Mn2IrIn (F-43m)

Mn2IrIn was modelled from Mn2CoIn (F-43m) by replacing Co by Ir.

Method
Structure relaxed by PBEsol in the program VASP. Also run on that structure: MS-PBEl (VASP) and LDA (Quantum ESPRESSO). Relaxed separately: the machine-learned potential SevenNet-l3i5.

Computing times, on virtual CPUs of a shared AMD EPYC server
Method | k-points | One run
PBEsol (VASP) | 11×11×11 | not given
LDA (Quantum ESPRESSO) | 11×11×11 | 4.2 min on 2 CPUs
MS-PBEl (VASP) | 11×11×11 | not given
RPA@PBEsol (VASP) | n/a | not given
SevenNet-l3i5 | n/a | under 1 s on 1 CPU
PBEsol+DMFT (w2dynamics) | 16×16×16 | not given
One run is the wall time to compute the 4-atom cell from scratch, at fixed geometry with those k-points, plus any analysis of its bands, orbitals and charges, which differs between methods. The RPA's time for a cell covers about twenty starts of its program, on the primitive cell and several k-meshes, which count as one run. DMFT's k-points and times are for primitive cells, which can have fewer atoms, and one run covers its bands and all the iterations of its loop.

The formation energy's elemental references include antiferromagnetic fcc Mn. The Fermi velocity is from interpolated bands, which at times puts it 10 to 20% too low. MS-PBEl is a meta-GGA “made simple”, meant for molecules on metals. The density of states is a broadened average over interpolated bands, and can be 20% or more from the value at the Fermi level itself. Bulk Mn2IrIn was computed with one antiparallel order, which can lower its symmetry. At its relaxed geometry under PBEsol, the parallel order ends about 175 meV per magnetic atom higher, and no other order was tried.

Structure
Cubic, F-43m (No. 216), with a = 6.184 Å
Mn 4a (0, 0, 0), 4c (1/4, 1/4, 1/4)
Ir 4b (0, 0, 1/2)
In 4d (1/4, 1/4, 3/4)

Properties
Property | Method and value
Formation energy (eV/atom) | PBEsol gives 0.045, SevenNet-l3i5 gives −0.005
Spin moment per atom (μB) | PBEsol gives 0.22, MS-PBEl gives 0.11, LDA gives 0.27
Volume per atom (Å³) | PBEsol gives 14.78, SevenNet-l3i5 gives 15.20
Bulk modulus (GPa) | SevenNet-l3i5 gives 133
Density of states at E_F (states/eV per atom) | PBEsol gives 0.70, MS-PBEl gives 0.56, LDA gives 0.73
Mean Fermi velocity (10⁵ m/s) | PBEsol gives 3.5, MS-PBEl gives 5.0, LDA gives 3.0

It has no band gap in PBEsol, and the states at the Fermi level are mainly Mn d and Ir d. Dynamical mean-field theory (PBEsol+DMFT in w2dynamics; U = 6 eV and J = 0.76 eV on Mn d) describes the paramagnet at 600 K. Such results depend on U and J. The paramagnet is a bad metal, in which d electrons of Mn scatter too strongly to form quasiparticles, so it has no mass enhancement. It has unscreened d moments of up to 3.6 μB.

Stability
At 0 K, SevenNet-l3i5 finds no imaginary vibration in a supercell of 32 atoms. In PBEsol it is unstable against its elements. The RPA's numerical error is about 5 meV per atom in a crystal with a clear gap and 15 in one without (40 in a magnetic metal), or at times three times that, so it doesn't resolve smaller differences. Its formation energies count from magnetic elements whose own energies can be 0.1 to 0.2 eV per atom off. In RPA@PBEsol (VASP), at the PBEsol geometry and so with some strain energy, this crystal's formation energy from the elements is −0.147 eV/atom.